Computed properties of Pt6CoIrSi8 (Cm)

This crystal was modelled from Pt3NiSi4 (Cm; itself made from PtSi by substitution) by replacing Ni by Ir, then replacing 50% of the Ir by Co in an ordered pattern.

r2SCAN: meta-GGA DFT (VASP), gave the structure
PBEsol: plane-wave DFT (VASP), relaxed for itself
PET-OMat-S: machine-learned potential, relaxed for itself

Computing times, on virtual CPUs of a shared Intel Xeon server
Method | k-points | One run
r2SCAN (VASP) | 6×6×6 | not given
r2SCAN (GPAW) | 6×6×6 | 12 min on 8 CPUs
PBEsol (VASP) | 6×6×6 | not given
MS2 (VASP) | 6×6×6 | not given
PET-OMat-S | n/a | under 1 s on 1 CPU
One run is the wall time to compute the 16-atom cell from scratch, at fixed geometry with those k-points, plus any analysis of its bands, orbitals and charges, which differs between methods.

The properties listed below are for a state with no moment on Co. The density of states is a broadened average over interpolated bands, and can be 20% or more from the value at the Fermi level itself.

The crystal is monoclinic (Cm). Its primitive cell in POSCAR format:
Pt6CoIrSi8
1.0
0.0051 -3.5613 -5.4716
0.0051 3.5613 -5.4716
5.9552 0 -0.0075
Si Co Ir Pt
8 1 1 6
Direct
0.9722 0.4536 0.0908
0.5354 0.5354 0.9132
0.7253 0.2079 0.4125
0.7888 0.7888 0.5785
0.4536 0.9722 0.0908
0.0422 0.0422 0.9408
0.2079 0.7253 0.4125
0.2793 0.2793 0.5715
0.1275 0.1275 0.2998
0.8775 0.8775 0.1987
0.8784 0.3679 0.6889
0.625 0.625 0.301
0.1248 0.62 0.8065
0.3741 0.3741 0.1991
0.3679 0.8784 0.6889
0.62 0.1248 0.8065

Method | Formation energy (eV/atom) | Volume per atom (Å³) | Bulk modulus (GPa) | Density of states within 0.4 eV of E_F (states/eV per atom)
r2SCAN | −0.692 | 14.51 | n/a | 0.23
PBEsol | −0.751 | 14.33 | n/a | 0.24
PET-OMat-S | −0.670 | 14.76 | 184 | n/a

It has no band gap in r2SCAN, and the states at the Fermi level are mainly Pt d and Co d.

At 0 K, PET-OMat-S finds no imaginary vibration at the zone centre.